Relaxed structures from a DFT study of S on O's site in TiO2 (I41/amd)

They can include metastable forms and reference structures, such as a clean host or a free molecule. Learned potentials proposed many of the starting structures, and made any amorphous part.

A periodic cell (O47STi24, charge +2), relaxed in HSE06:
72
Lattice="0 0 9.58 -7.5551 7.5551 0 -9.4438 -1.8888 4.79" pbc="T T T"
S -1.029 0.751 0.932
Ti -3.795 2.887 1.214
Ti -7.329 6.344 1.217
O -9.331 6.913 1.469
O -5.681 2.867 1.629
O -7.529 6.507 3.147
O -11.251 6.61 3.088
O -7.569 2.727 3.191
O -3.794 2.774 3.189
Ti -5.659 -0.955 3.594
Ti -5.671 2.81 3.601
Ti -9.432 2.961 3.572
Ti -9.408 6.687 3.636
O -9.424 4.739 3.94
O -5.652 0.917 4.002
O -1.855 0.979 3.962
O -13.135 4.724 3.989
O -5.627 4.699 4.005
O -9.448 0.622 4.342
O -13.322 2.866 5.542
O -9.358 2.932 5.545
O -9.451 6.639 5.514
O -5.648 -0.955 5.55
O -5.711 2.821 5.571
Ti -5.686 0.927 5.972
Ti -1.954 1.04 5.959
Ti -13.129 4.723 5.967
Ti -5.62 4.687 5.98
Ti -9.402 4.816 6.022
Ti -9.454 1.223 6.112
O -7.584 0.901 6.427
O -3.814 0.996 6.356
O -11.294 4.724 6.402
O -15.044 4.769 6.396
O -7.532 4.764 6.401
O -11.387 1.317 6.48
O -1.928 0.851 7.837
O -5.633 4.631 7.945
O -9.413 4.754 7.944
O -5.662 0.929 7.951
O -9.457 0.987 8.017
O -13.187 4.718 7.963
Ti -7.511 4.63 8.345
Ti -7.543 0.894 8.372
Ti -11.37 1.029 8.388
Ti -3.792 0.982 8.359
Ti -15.061 4.703 8.417
Ti -11.317 4.765 8.402
O -7.568 -0.975 8.795
O -7.528 2.785 8.79
O -3.709 2.836 8.802
O -11.334 2.888 8.847
O -7.37 6.528 8.821
O -11.353 6.637 8.79
O -7.548 0.899 10.362
O -11.356 0.982 10.369
O -3.81 0.99 10.36
O -7.611 4.615 10.359
O -15.095 4.705 10.354
O -11.236 4.778 10.384
Ti -11.461 6.66 10.746
Ti -7.591 -0.983 10.776
Ti -7.544 2.716 10.794
Ti -11.306 2.886 10.794
O -9.45 -0.948 11.182
O -5.674 -0.935 11.172
O -9.434 2.811 11.212
O -13.192 2.885 11.194
O -7.537 -1.001 12.738
O -11.292 2.787 12.786
Ti -9.461 -1.102 13.088
Ti -13.2 2.829 13.166

A periodic cell (O47STi24), relaxed in HSE06:
72
Lattice="0 0 9.58 -7.5551 7.5551 0 -9.4438 -1.8888 4.79" pbc="T T T"
Ti -3.757 2.857 1.21
Ti -7.489 6.365 1.273
O -5.667 2.806 1.618
O -9.512 6.302 1.668
O -3.797 2.768 3.196
O -7.56 2.864 3.15
O -7.543 6.506 3.199
O -11.362 6.691 3.192
Ti -5.68 -0.936 3.584
Ti -9.454 2.833 3.551
Ti -5.675 2.824 3.585
Ti -9.475 6.592 3.56
O -5.713 0.945 4.017
O -9.372 0.984 4.033
O -1.843 0.957 3.959
O -13.199 4.728 3.99
O -9.486 4.748 4.013
O -5.625 4.705 4.008
O -13.325 2.859 5.546
O -9.429 2.946 5.543
O -5.691 -0.945 5.566
O -5.702 2.829 5.574
O -9.483 6.643 5.558
S -10.089 -0.942 5.777
Ti -1.889 0.984 5.945
Ti -5.636 0.937 5.983
Ti -13.207 4.725 5.97
Ti -5.658 4.693 5.981
Ti -9.457 4.817 5.982
Ti -9.377 1.199 6.069
O -7.553 0.96 6.411
O -3.794 0.967 6.38
O -15.118 4.72 6.404
O -11.349 4.732 6.4
O -7.562 4.766 6.393
O -11.396 1.279 6.464
O -1.903 0.944 7.884
O -13.226 4.726 7.949
O -5.664 4.686 7.947
O -5.647 0.913 7.966
O -9.433 1.027 7.987
O -9.451 4.724 7.963
Ti -7.557 4.721 8.342
Ti -7.533 0.937 8.384
Ti -3.756 0.945 8.389
Ti -11.354 0.965 8.367
Ti -15.101 4.717 8.399
Ti -11.347 4.723 8.387
O -7.572 -0.965 8.794
O -7.518 2.796 8.772
O -3.753 2.828 8.814
O -11.343 2.853 8.812
O -11.309 6.615 8.813
O -7.483 6.57 8.824
O -11.361 0.958 10.345
O -7.558 4.611 10.322
O -7.56 0.915 10.355
O -3.703 0.949 10.38
O -15.099 4.71 10.359
O -11.437 4.713 10.35
Ti -7.557 -0.982 10.776
Ti -11.35 2.849 10.771
Ti -7.543 2.753 10.772
Ti -11.326 6.598 10.789
O -9.449 -0.942 11.16
O -5.679 -0.939 11.197
O -13.234 2.812 11.195
O -9.459 2.828 11.179
O -7.573 -0.963 12.748
O -11.34 2.827 12.754
Ti -9.449 -0.945 13.144
Ti -13.234 2.831 13.17

A periodic cell (O47STi24, charge +1, net moment 1 μB), relaxed in HSE06:
72
Lattice="0 0 9.58 -7.5551 7.5551 0 -9.4438 -1.8888 4.79" pbc="T T T"
Ti -3.781 2.874 1.201
Ti -7.408 6.321 1.272
O -5.676 2.829 1.615
O -9.434 6.572 1.582
O -7.562 2.814 3.16
O -3.8 2.768 3.187
O -7.524 6.464 3.191
O -11.326 6.648 3.154
Ti -5.663 -0.941 3.583
Ti -9.449 2.809 3.557
Ti -5.678 2.819 3.591
Ti -9.451 6.605 3.586
O -5.691 0.934 4.009
O -1.843 0.965 3.968
O -13.182 4.729 3.986
O -9.472 4.735 3.98
O -5.609 4.697 4.01
O -9.404 0.906 4.121
O -13.321 2.863 5.542
O -9.478 6.646 5.536
O -5.671 -0.949 5.555
O -5.723 2.821 5.575
O -9.388 2.944 5.557
S -10.167 -1.025 5.82
Ti -1.93 1.005 5.949
Ti -5.675 0.927 5.976
Ti -13.169 4.726 5.966
Ti -5.646 4.685 5.978
Ti -9.438 4.828 5.978
Ti -9.444 1.234 6.097
O -7.594 0.903 6.405
O -3.808 0.974 6.369
O -15.082 4.74 6.4
O -11.325 4.726 6.398
O -7.553 4.779 6.389
O -11.396 1.28 6.462
O -1.915 0.917 7.881
O -9.44 4.739 7.947
O -5.657 4.667 7.943
O -5.668 0.92 7.95
O -9.458 1.038 8.001
O -13.206 4.729 7.953
Ti -7.548 4.69 8.331
Ti -7.547 0.923 8.369
Ti -11.377 0.981 8.387
Ti -3.778 0.966 8.368
Ti -15.077 4.711 8.411
Ti -11.331 4.736 8.392
O -7.585 -0.971 8.793
O -7.52 2.79 8.767
O -3.753 2.836 8.801
O -11.355 2.869 8.828
O -11.342 6.63 8.8
O -7.435 6.564 8.82
O -7.558 0.905 10.348
O -7.61 4.597 10.325
O -11.371 0.965 10.356
O -3.734 0.976 10.362
O -15.091 4.711 10.358
O -11.322 4.746 10.373
Ti -7.554 -0.984 10.768
Ti -7.543 2.731 10.773
Ti -11.334 2.87 10.782
Ti -11.368 6.643 10.757
O -9.454 -0.95 11.179
O -5.67 -0.929 11.18
O -13.219 2.847 11.189
O -9.452 2.782 11.2
O -7.564 -0.967 12.743
O -11.328 2.811 12.765
Ti -9.451 -1.011 13.092
Ti -13.229 2.837 13.162

A periodic cell (O47STi24, charge +6), relaxed in DD-RSH-CAM:
72
Lattice="0 0 9.58 -7.5551 7.5551 0 -9.4438 -1.8888 4.79" pbc="T T T"
Ti -3.825 2.751 1.199
Ti -7.66 6.245 1.296
O -9.426 6.673 1.596
O -5.712 2.7 1.652
O -7.608 2.685 3.17
O -3.821 2.794 3.179
O -7.536 6.54 3.158
O -11.298 6.656 3.152
Ti -5.575 -0.971 3.483
Ti -9.479 3.1 3.54
Ti -5.663 2.719 3.562
Ti -9.429 6.748 3.584
O -9.429 4.802 3.942
O -1.834 0.996 4.003
O -5.703 4.634 4.016
O -5.637 0.863 4.123
O -13.116 4.806 4.115
O -9.523 0.471 4.416
O -9.447 2.949 5.497
O -9.466 6.654 5.529
O -13.288 2.788 5.576
O -5.713 2.884 5.617
O -6.154 -0.951 5.895
Ti -1.947 1.003 5.968
Ti -5.587 1.138 6.036
Ti -9.618 1.262 6.04
Ti -13.091 4.515 5.994
Ti -5.649 4.741 6.046
Ti -9.438 4.874 6.027
S -7.609 -0.973 6.402
O -7.6 0.843 6.369
O -3.818 0.901 6.38
O -11.401 0.999 6.434
O -15.107 4.782 6.369
O -11.317 4.765 6.408
O -7.547 4.826 6.449
O -7.541 -0.959 7.922
O -1.964 0.88 7.911
O -9.471 1.037 7.937
O -5.704 1.059 7.949
O -13.217 4.59 7.948
O -9.436 4.802 7.948
O -5.676 4.801 7.963
Ti -3.829 0.929 8.401
Ti -11.38 0.999 8.408
Ti -7.593 1.146 8.367
Ti -15.069 4.476 8.392
Ti -11.353 4.729 8.422
Ti -7.566 4.748 8.352
O -11.327 2.848 8.836
O -3.79 2.844 8.801
O -7.583 2.887 8.779
O -11.422 6.608 8.809
O -7.582 6.675 9.032
O -7.591 0.784 10.201
O -15.098 4.845 10.207
O -3.776 0.937 10.33
O -11.409 0.961 10.367
O -7.558 4.564 10.431
O -11.312 4.735 10.362
Ti -11.304 6.59 10.744
Ti -11.346 2.837 10.776
Ti -7.599 2.677 10.859
Ti -7.579 -0.978 10.958
O -9.482 -0.939 11.198
O -5.652 -0.944 11.23
O -9.462 2.811 11.196
O -13.241 2.887 11.224
O -7.567 -1.021 12.739
O -11.329 2.82 12.772
Ti -9.571 -1.054 13.059
Ti -13.203 2.781 13.165

A periodic cell (O47STi24, charge +5, net moment 1 μB), relaxed in DD-RSH-CAM:
72
Lattice="0 0 9.58 -7.5551 7.5551 0 -9.4438 -1.8888 4.79" pbc="T T T"
S -1.634 0.961 0.803
Ti -3.982 2.904 1.184
Ti -7.328 6.324 1.251
O -9.333 7.178 1.541
O -5.707 2.802 1.605
O -3.706 2.893 3.083
O -7.578 6.522 3.124
O -11.249 6.562 3.078
O -7.55 2.768 3.178
Ti -5.644 -0.983 3.618
Ti -5.676 2.827 3.628
Ti -9.449 2.914 3.58
Ti -9.42 6.643 3.706
O -5.596 0.929 3.999
O -1.865 0.96 4.025
O -13.165 4.702 4.025
O -9.424 4.715 4.02
O -5.639 4.703 4.021
O -9.4 0.794 4.198
O -5.64 -0.963 5.531
O -5.684 2.823 5.549
O -13.138 2.81 5.582
O -9.443 2.9 5.602
O -9.435 6.629 5.556
Ti -5.64 0.928 5.923
Ti -1.93 0.98 5.991
Ti -9.256 1.204 6.035
Ti -13.115 4.72 5.982
Ti -5.64 4.704 5.997
Ti -9.402 4.794 6.046
O -11.245 0.417 6.318
O -7.539 0.866 6.383
O -3.807 0.952 6.366
O -15.041 4.702 6.405
O -11.288 4.745 6.438
O -7.532 4.728 6.437
O -1.912 0.945 7.843
O -5.691 0.933 7.933
O -9.479 1.024 7.916
O -13.194 4.722 7.964
O -5.657 4.737 7.973
O -9.402 4.799 7.973
Ti -3.844 0.954 8.287
Ti -7.543 0.895 8.396
Ti -7.516 4.622 8.361
Ti -15.035 4.681 8.411
Ti -11.302 4.754 8.388
Ti -11.344 0.98 8.521
O -7.588 -0.968 8.787
O -7.558 2.82 8.794
O -3.82 2.812 8.807
O -11.308 2.868 8.843
O -11.355 6.639 8.813
O -7.493 6.785 9.017
O -7.576 0.913 10.322
O -15.09 4.705 10.341
O -11.355 0.966 10.36
O -3.663 0.954 10.355
O -7.566 4.64 10.377
O -11.246 4.761 10.387
Ti -7.565 -1 10.73
Ti -7.621 2.713 10.799
Ti -11.345 2.891 10.8
Ti -11.514 6.572 10.759
O -9.425 -0.944 11.171
O -5.683 -0.919 11.16
O -9.445 2.82 11.235
O -13.203 2.852 11.218
O -7.517 -0.966 12.714
O -11.306 2.784 12.768
Ti -9.387 -0.942 13.014
Ti -13.199 2.817 13.166

A periodic cell (O47STi24, charge +4), relaxed in DD-RSH-CAM:
72
Lattice="0 0 9.58 -7.5551 7.5551 0 -9.4438 -1.8888 4.79" pbc="T T T"
S -1.275 0.955 0.908
Ti -3.962 2.835 1.162
Ti -7.314 6.338 1.264
O -9.386 7.177 1.542
O -5.704 2.867 1.618
O -3.708 2.879 3.076
O -7.565 6.528 3.13
O -11.253 6.568 3.075
O -7.549 2.764 3.187
Ti -5.658 -0.98 3.608
Ti -5.661 2.832 3.619
Ti -9.446 2.891 3.59
Ti -9.426 6.635 3.676
O -5.596 0.93 3.992
O -1.851 0.96 4.006
O -13.16 4.707 4.026
O -9.414 4.71 4.011
O -5.626 4.709 4.028
O -9.41 0.806 4.202
O -5.643 -0.966 5.532
O -5.672 2.824 5.546
O -9.439 6.626 5.538
O -13.117 2.8 5.571
O -9.444 2.902 5.605
Ti -5.612 0.918 5.929
Ti -1.949 0.984 5.965
Ti -13.098 4.695 5.977
Ti -5.63 4.695 5.999
Ti -9.391 4.797 6.037
Ti -9.244 1.197 6.064
O -11.278 0.409 6.316
O -3.801 0.95 6.35
O -7.522 0.886 6.397
O -15.022 4.68 6.408
O -11.278 4.746 6.433
O -7.523 4.736 6.441
O -1.932 0.94 7.812
O -5.678 0.931 7.925
O -9.465 1.038 7.935
O -13.186 4.731 7.967
O -5.651 4.737 7.977
O -9.394 4.784 7.969
Ti -3.813 0.957 8.345
Ti -7.507 0.901 8.407
Ti -7.513 4.645 8.375
Ti -15.029 4.692 8.419
Ti -11.295 4.754 8.399
Ti -11.335 0.975 8.495
O -7.573 -0.96 8.795
O -7.538 2.832 8.809
O -3.778 2.828 8.785
O -11.306 2.871 8.832
O -11.316 6.63 8.799
O -7.493 6.766 9.006
O -7.544 0.915 10.335
O -11.358 0.966 10.341
O -3.947 0.955 10.304
O -15.1 4.706 10.342
O -7.593 4.65 10.386
O -11.243 4.764 10.377
Ti -11.497 6.646 10.742
Ti -7.566 -0.998 10.762
Ti -7.603 2.724 10.808
Ti -11.34 2.91 10.788
O -5.688 -0.975 11.179
O -9.435 -0.934 11.174
O -9.439 2.806 11.236
O -13.197 2.86 11.214
O -7.536 -0.96 12.726
O -11.298 2.802 12.759
Ti -9.448 -0.938 13.018
Ti -13.19 2.821 13.175

A periodic cell (O47STi24, charge +3, net moment 1 μB), relaxed in DD-RSH-CAM:
72
Lattice="0 0 9.58 -7.5551 7.5551 0 -9.4438 -1.8888 4.79" pbc="T T T"
S -1.28 0.717 0.966
Ti -3.839 2.852 1.198
Ti -7.313 6.335 1.256
O -9.387 6.849 1.44
O -5.678 2.851 1.635
O -7.561 6.532 3.133
O -11.268 6.598 3.073
O -7.568 2.753 3.18
O -3.772 2.836 3.154
Ti -5.67 -0.96 3.61
Ti -5.66 2.823 3.604
Ti -9.441 2.947 3.559
Ti -9.439 6.655 3.665
O -5.639 0.927 4.008
O -1.869 0.969 3.969
O -13.153 4.718 4.015
O -9.431 4.732 3.978
O -5.641 4.709 4.025
O -9.439 0.691 4.29
O -5.65 -0.957 5.539
O -9.456 6.639 5.521
O -13.214 2.834 5.559
O -5.699 2.825 5.558
O -9.384 2.941 5.563
Ti -5.671 0.932 5.959
Ti -1.974 1.028 5.962
Ti -13.115 4.71 5.971
Ti -5.627 4.688 5.99
Ti -9.397 4.82 6.041
Ti -9.372 1.246 6.077
O -7.565 0.893 6.417
O -11.312 1.013 6.413
O -3.814 0.975 6.361
O -15.029 4.728 6.41
O -11.287 4.738 6.422
O -7.529 4.765 6.435
O -1.932 0.912 7.831
O -5.674 0.936 7.934
O -9.434 1.015 7.987
O -13.193 4.72 7.963
O -5.646 4.709 7.963
O -9.406 4.775 7.958
Ti -7.54 0.91 8.385
Ti -11.344 1.001 8.393
Ti -3.816 0.969 8.359
Ti -15.046 4.697 8.423
Ti -11.316 4.747 8.398
Ti -7.509 4.654 8.369
O -7.567 -0.966 8.801
O -7.531 2.823 8.803
O -3.757 2.83 8.807
O -11.315 2.865 8.824
O -11.351 6.627 8.796
O -7.452 6.666 8.925
O -7.551 0.913 10.344
O -11.349 0.968 10.341
O -3.894 0.955 10.342
O -15.1 4.706 10.342
O -7.562 4.631 10.373
O -11.289 4.747 10.362
Ti -11.518 6.619 10.731
Ti -7.582 -0.986 10.755
Ti -7.551 2.721 10.803
Ti -11.33 2.866 10.782
O -5.706 -0.966 11.183
O -9.447 -0.941 11.176
O -13.2 2.848 11.212
O -9.436 2.829 11.219
O -7.543 -0.974 12.728
O -11.299 2.79 12.759
Ti -9.446 -1 13.027
Ti -13.199 2.824 13.176

A periodic cell (O47STi24, charge +2), relaxed in DD-RSH-CAM:
72
Lattice="0 0 9.58 -7.5551 7.5551 0 -9.4438 -1.8888 4.79" pbc="T T T"
S -1.032 0.72 0.948
Ti -3.794 2.888 1.211
Ti -7.321 6.32 1.224
O -9.33 6.887 1.477
O -5.675 2.845 1.639
O -7.529 6.515 3.142
O -11.253 6.62 3.08
O -7.572 2.751 3.18
O -3.794 2.797 3.182
Ti -5.673 -0.955 3.595
Ti -5.665 2.812 3.6
Ti -9.432 3.011 3.552
Ti -9.411 6.709 3.634
O -9.424 4.764 3.945
O -5.662 0.922 4.012
O -1.861 0.99 3.974
O -13.143 4.728 4.002
O -5.63 4.702 4.018
O -9.424 0.567 4.381
O -5.663 -0.951 5.54
O -13.289 2.862 5.536
O -9.391 2.936 5.515
O -9.444 6.643 5.508
O -5.692 2.822 5.558
Ti -5.683 0.935 5.973
Ti -1.95 1.041 5.967
Ti -13.128 4.727 5.967
Ti -5.618 4.687 5.979
Ti -9.406 4.819 6.02
Ti -9.452 1.23 6.102
O -7.579 0.93 6.442
O -3.812 0.987 6.365
O -15.036 4.737 6.407
O -11.295 4.746 6.41
O -7.533 4.743 6.408
O -11.383 1.283 6.485
O -1.932 0.878 7.837
O -5.663 0.919 7.942
O -5.631 4.643 7.936
O -9.413 4.75 7.931
O -9.457 0.992 8.003
O -13.186 4.729 7.955
Ti -7.507 4.624 8.34
Ti -7.546 0.896 8.372
Ti -11.364 1.036 8.385
Ti -3.797 0.98 8.361
Ti -15.058 4.705 8.421
Ti -11.319 4.768 8.403
O -7.571 -0.975 8.804
O -7.524 2.778 8.8
O -3.726 2.841 8.81
O -7.378 6.51 8.829
O -11.34 6.639 8.802
O -11.331 2.888 8.851
O -3.801 0.987 10.346
O -7.592 4.596 10.349
O -15.092 4.703 10.345
O -7.563 0.897 10.358
O -11.347 0.982 10.363
O -11.261 4.777 10.369
Ti -11.467 6.662 10.748
Ti -7.595 -0.981 10.777
Ti -7.541 2.713 10.794
Ti -11.313 2.882 10.787
O -9.452 -0.962 11.189
O -5.677 -0.928 11.179
O -9.436 2.832 11.213
O -13.19 2.869 11.204
O -7.537 -1.013 12.726
O -11.292 2.799 12.77
Ti -9.468 -1.118 13.092
Ti -13.198 2.828 13.167

A periodic cell (O47STi24), relaxed in DD-RSH-CAM:
72
Lattice="0 0 9.58 -7.5551 7.5551 0 -9.4438 -1.8888 4.79" pbc="T T T"
Ti -3.757 2.855 1.206
Ti -7.487 6.34 1.276
O -5.663 2.811 1.626
O -9.509 6.326 1.68
O -7.565 2.853 3.146
O -3.803 2.783 3.184
O -7.547 6.502 3.189
O -11.37 6.675 3.186
Ti -9.459 2.829 3.549
Ti -5.686 -0.937 3.585
Ti -5.677 2.827 3.584
Ti -9.482 6.59 3.563
O -5.705 0.945 4.026
O -9.386 0.994 4.04
O -1.857 0.962 3.97
O -13.215 4.731 4.006
O -5.634 4.707 4.021
O -9.484 4.75 4.022
O -13.295 2.853 5.537
O -9.442 2.958 5.535
O -5.705 -0.946 5.559
O -5.684 2.827 5.561
O -9.474 6.644 5.552
S -10.021 -0.943 5.779
Ti -1.891 0.981 5.946
Ti -5.632 0.939 5.984
Ti -13.206 4.722 5.973
Ti -5.656 4.69 5.981
Ti -9.454 4.823 5.987
Ti -9.376 1.219 6.074
O -7.547 0.992 6.422
O -3.79 0.959 6.391
O -15.112 4.682 6.416
O -11.347 4.748 6.409
O -7.557 4.758 6.404
O -11.392 1.251 6.474
O -1.906 0.946 7.878
O -13.228 4.731 7.944
O -5.666 4.685 7.939
O -5.652 0.91 7.956
O -9.438 1.038 7.98
O -9.456 4.725 7.952
Ti -7.56 4.725 8.339
Ti -7.535 0.945 8.382
Ti -3.761 0.946 8.391
Ti -11.361 0.971 8.369
Ti -15.105 4.715 8.398
Ti -11.349 4.727 8.386
O -7.575 -0.962 8.796
O -7.521 2.797 8.788
O -3.757 2.831 8.819
O -11.351 2.856 8.82
O -11.312 6.617 8.823
O -7.492 6.565 8.827
O -7.55 0.909 10.345
O -11.364 0.957 10.339
O -7.567 4.595 10.316
O -15.105 4.705 10.347
O -11.414 4.712 10.34
O -3.708 0.945 10.366
Ti -7.555 -0.985 10.768
Ti -7.539 2.746 10.778
Ti -11.347 2.845 10.771
Ti -11.327 6.594 10.79
O -5.678 -0.951 11.205
O -9.448 -0.94 11.158
O -13.23 2.823 11.202
O -9.455 2.815 11.19
O -7.577 -0.955 12.732
O -11.346 2.836 12.74
Ti -9.451 -0.942 13.126
Ti -13.235 2.834 13.17

A periodic cell (O47STi24, charge +1, net moment 1 μB), relaxed in DD-RSH-CAM:
72
Lattice="0 0 9.58 -7.5551 7.5551 0 -9.4438 -1.8888 4.79" pbc="T T T"
Ti -3.783 2.873 1.199
Ti -7.399 6.304 1.271
O -5.672 2.827 1.625
O -9.432 6.566 1.589
O -11.325 6.637 3.144
O -7.564 2.812 3.153
O -3.802 2.785 3.178
O -7.525 6.465 3.181
Ti -5.664 -0.943 3.586
Ti -9.448 2.811 3.557
Ti -5.676 2.821 3.591
Ti -9.45 6.607 3.592
O -5.683 0.934 4.019
O -1.857 0.967 3.981
O -13.19 4.731 4.002
O -9.466 4.737 3.992
O -5.618 4.7 4.023
O -9.405 0.917 4.117
O -5.681 -0.949 5.549
O -13.293 2.859 5.533
O -9.414 2.95 5.548
O -9.467 6.646 5.528
O -5.703 2.82 5.562
S -10.154 -1.025 5.817
Ti -5.673 0.932 5.978
Ti -1.931 1.004 5.952
Ti -13.167 4.724 5.969
Ti -5.644 4.685 5.979
Ti -9.437 4.827 5.982
Ti -9.446 1.232 6.081
O -7.589 0.928 6.413
O -3.804 0.968 6.38
O -15.074 4.71 6.412
O -11.324 4.744 6.408
O -7.55 4.764 6.4
O -11.394 1.252 6.468
O -5.672 0.918 7.94
O -1.918 0.924 7.876
O -13.207 4.732 7.948
O -9.44 4.743 7.939
O -5.657 4.671 7.934
O -9.462 1.04 7.984
Ti -7.547 4.694 8.331
Ti -7.553 0.93 8.364
Ti -11.376 0.986 8.386
Ti -3.784 0.967 8.369
Ti -15.078 4.709 8.414
Ti -11.331 4.739 8.391
O -7.584 -0.968 8.8
O -7.526 2.791 8.779
O -3.759 2.838 8.808
O -11.354 2.871 8.836
O -11.344 6.631 8.812
O -7.443 6.564 8.824
O -7.558 0.901 10.338
O -11.367 0.964 10.348
O -3.75 0.971 10.349
O -7.601 4.583 10.316
O -15.094 4.708 10.349
O -11.32 4.746 10.361
Ti -7.558 -0.983 10.769
Ti -7.54 2.726 10.776
Ti -11.335 2.867 10.781
Ti -11.377 6.641 10.757
O -9.455 -0.951 11.185
O -5.672 -0.934 11.19
O -13.215 2.848 11.198
O -9.449 2.788 11.209
O -7.562 -0.964 12.733
O -11.328 2.819 12.751
Ti -9.452 -1.004 13.087
Ti -13.226 2.838 13.163

A periodic cell (O47STi24, charge +6), relaxed in HSE06:
72
Lattice="0 0 9.58 -7.5551 7.5551 0 -9.4438 -1.8888 4.79" pbc="T T T"
Ti -3.829 2.749 1.198
Ti -7.659 6.248 1.296
O -5.715 2.7 1.645
O -9.422 6.717 1.583
O -7.61 2.647 3.18
O -3.821 2.797 3.189
O -7.534 6.546 3.167
O -11.294 6.649 3.171
Ti -5.572 -0.978 3.497
Ti -5.666 2.715 3.564
Ti -9.478 3.068 3.552
Ti -9.419 6.751 3.583
O -9.42 4.79 3.926
O -1.824 0.999 3.997
O -5.718 4.63 4.001
O -5.636 0.864 4.115
O -13.112 4.787 4.102
O -9.52 0.509 4.395
O -9.445 2.952 5.52
O -9.456 6.658 5.533
O -13.298 2.783 5.588
O -5.716 2.886 5.629
O -6.144 -0.955 5.866
Ti -1.948 1.006 5.97
Ti -5.588 1.135 6.033
Ti -9.618 1.264 6.046
Ti -13.09 4.514 5.992
Ti -5.65 4.751 6.048
Ti -9.434 4.88 6.023
O -7.605 0.853 6.348
O -15.11 4.767 6.348
S -7.616 -0.975 6.39
O -3.82 0.87 6.368
O -11.401 0.979 6.422
O -11.318 4.783 6.398
O -7.545 4.839 6.443
O -7.545 -0.96 7.928
O -1.964 0.886 7.924
O -9.472 1.033 7.947
O -5.706 1.054 7.957
O -13.215 4.592 7.958
O -9.437 4.811 7.956
O -5.677 4.817 7.975
Ti -3.836 0.923 8.4
Ti -11.382 1.001 8.407
Ti -7.592 1.149 8.366
Ti -15.067 4.475 8.388
Ti -11.351 4.734 8.42
Ti -7.564 4.762 8.358
O -11.317 2.85 8.825
O -3.795 2.841 8.789
O -7.583 2.892 8.769
O -11.43 6.607 8.807
O -7.576 6.68 9.021
O -7.586 0.784 10.204
O -15.096 4.836 10.215
O -3.789 0.935 10.339
O -11.43 0.962 10.379
O -7.568 4.563 10.447
O -11.297 4.738 10.377
Ti -11.345 2.838 10.78
Ti -11.301 6.591 10.754
Ti -7.602 2.662 10.863
Ti -7.573 -0.982 10.958
O -9.48 -0.927 11.191
O -5.652 -0.942 11.231
O -9.463 2.788 11.191
O -13.243 2.903 11.215
O -7.567 -1.02 12.747
O -11.329 2.801 12.781
Ti -9.57 -1.039 13.059
Ti -13.203 2.782 13.167

A periodic cell (O47STi24, charge +6), relaxed in DD-RSH-CAM:
72
Lattice="0 0 9.58 -7.5551 7.5551 0 -9.4438 -1.8888 4.79" pbc="T T T"
Ti -3.825 2.751 1.196
Ti -7.668 6.253 1.29
O -9.431 6.67 1.597
O -5.712 2.708 1.652
O -7.603 2.687 3.169
O -3.818 2.8 3.179
O -7.537 6.533 3.155
O -11.303 6.643 3.161
Ti -5.581 -0.973 3.497
Ti -9.477 3.051 3.548
Ti -5.664 2.728 3.565
Ti -9.43 6.726 3.59
O -1.838 0.986 4.009
O -5.703 4.639 4.016
O -9.426 4.779 3.955
O -5.628 0.865 4.125
O -13.119 4.799 4.12
O -9.519 0.549 4.365
O -9.456 2.946 5.518
O -9.462 6.652 5.529
O -13.277 2.785 5.579
O -5.709 2.886 5.618
O -6.159 -0.954 5.882
Ti -1.948 0.999 5.966
Ti -5.583 1.141 6.031
Ti -9.621 1.262 6.037
Ti -13.087 4.51 6.001
Ti -5.652 4.747 6.045
Ti -9.434 4.871 6.016
S -7.616 -0.97 6.397
O -7.599 0.839 6.356
O -3.818 0.894 6.381
O -11.395 0.972 6.427
O -15.111 4.785 6.362
O -11.318 4.773 6.411
O -7.548 4.826 6.445
O -7.543 -0.96 7.916
O -1.96 0.895 7.923
O -9.464 1.041 7.932
O -5.704 1.054 7.944
O -13.22 4.587 7.947
O -9.435 4.796 7.953
O -5.677 4.806 7.965
Ti -3.827 0.925 8.404
Ti -11.38 0.988 8.411
Ti -7.59 1.142 8.366
Ti -15.068 4.484 8.391
Ti -11.342 4.728 8.421
Ti -7.566 4.748 8.35
O -11.324 2.845 8.829
O -3.798 2.843 8.803
O -7.58 2.883 8.779
O -11.419 6.605 8.814
O -7.588 6.695 9.033
O -7.587 0.782 10.197
O -15.098 4.852 10.207
O -3.785 0.933 10.333
O -11.413 0.956 10.365
O -7.565 4.573 10.423
O -11.305 4.732 10.366
Ti -11.309 6.591 10.75
Ti -11.348 2.837 10.775
Ti -7.596 2.684 10.853
Ti -7.571 -0.974 10.965
O -9.48 -0.936 11.21
O -5.656 -0.947 11.241
O -9.459 2.801 11.202
O -13.244 2.885 11.222
O -7.568 -1.009 12.746
O -11.33 2.817 12.77
Ti -9.572 -1.024 13.058
Ti -13.207 2.788 13.166
